Relaxed structures: TaSiC2

In TaSiC2, every Ta atom was replaced by Zr or Sn. Each began in the structure of TaSiC2, and the atoms and the lattice relaxed within its symmetry.

TaSiC2 (Pmm2), unstable to distortion according to a learned potential, relaxed in MS2 (VASP):
{"group": "Pmm2", "cell": {"a": 2.572, "b": 2.872, "c": 6.184}, "sites": [["C", "1b", 0, 0.5, 0.3333], ["C", "1d", 0.5, 0.5, 0.4574], ["Si", "1c", 0.5, 0, 0.6707], ["Ta", "1a", 0, 0, 0.0386]]}

ZrSiC2 (Pmm2), unstable to distortion according to a learned potential, relaxed in PBEsol (VASP):
{"group": "Pmm2", "cell": {"a": 2.624, "b": 3.058, "c": 6.17}, "sites": [["C", "1b", 0, 0.5, 0.3324], ["C", "1d", 0.5, 0.5, 0.4501], ["Si", "1c", 0.5, 0, 0.6662], ["Zr", "1a", 0, 0, 0.0513]]}

ZrSiC2 (Pmm2), unstable to distortion according to a learned potential, relaxed in MS2 (VASP):
{"group": "Pmm2", "cell": {"a": 2.608, "b": 3.031, "c": 6.284}, "sites": [["C", "1b", 0, 0.5, 0.3359], ["C", "1d", 0.5, 0.5, 0.4554], ["Si", "1c", 0.5, 0, 0.6637], ["Zr", "1a", 0, 0, 0.045]]}

ZrSiC2 (Pmm2), unstable to distortion according to a learned potential, relaxed in rev-vdW-DF2 (CP2K):
{"group": "Pmm2", "cell": {"a": 2.641, "b": 3.088, "c": 6.196}, "sites": [["C", "1b", 0, 0.5, 0.3314], ["C", "1d", 0.5, 0.5, 0.4507], ["Si", "1c", 0.5, 0, 0.6657], ["Zr", "1a", 0, 0, 0.0523]]}

SnSiC2 (Pmm2), unstable to distortion according to a learned potential, relaxed in r2SCAN (VASP):
{"group": "Pmm2", "cell": {"a": 2.621, "b": 3.115, "c": 7.717}, "sites": [["C", "1b", 0, 0.5, 0.3423], ["C", "1d", 0.5, 0.5, 0.4396], ["Si", "1c", 0.5, 0, 0.602], ["Sn", "1a", 0, 0, 0.1161]]}

SnSiC2 (Pmm2), unstable to distortion according to a learned potential, relaxed in PBEsol (VASP):
{"group": "Pmm2", "cell": {"a": 2.616, "b": 3.051, "c": 7.305}, "sites": [["C", "1b", 0, 0.5, 0.3436], ["C", "1d", 0.5, 0.5, 0.4418], ["Si", "1c", 0.5, 0, 0.6207], ["Sn", "1a", 0, 0, 0.094]]}

SnSiC2 (Pmm2), unstable to distortion according to a learned potential, relaxed in MS2 (VASP):
{"group": "Pmm2", "cell": {"a": 2.604, "b": 3.056, "c": 7.451}, "sites": [["C", "1b", 0, 0.5, 0.3433], ["C", "1d", 0.5, 0.5, 0.4437], ["Si", "1c", 0.5, 0, 0.6134], ["Sn", "1a", 0, 0, 0.0996]]}

SnSiC2 (Pmm2), unstable to distortion according to a learned potential, relaxed in rev-vdW-DF2 (CP2K):
{"group": "Pmm2", "cell": {"a": 2.636, "b": 3.115, "c": 7.48}, "sites": [["C", "1b", 0, 0.5, 0.3454], ["C", "1d", 0.5, 0.5, 0.4423], ["Si", "1c", 0.5, 0, 0.616], ["Sn", "1a", 0, 0, 0.0963]]}
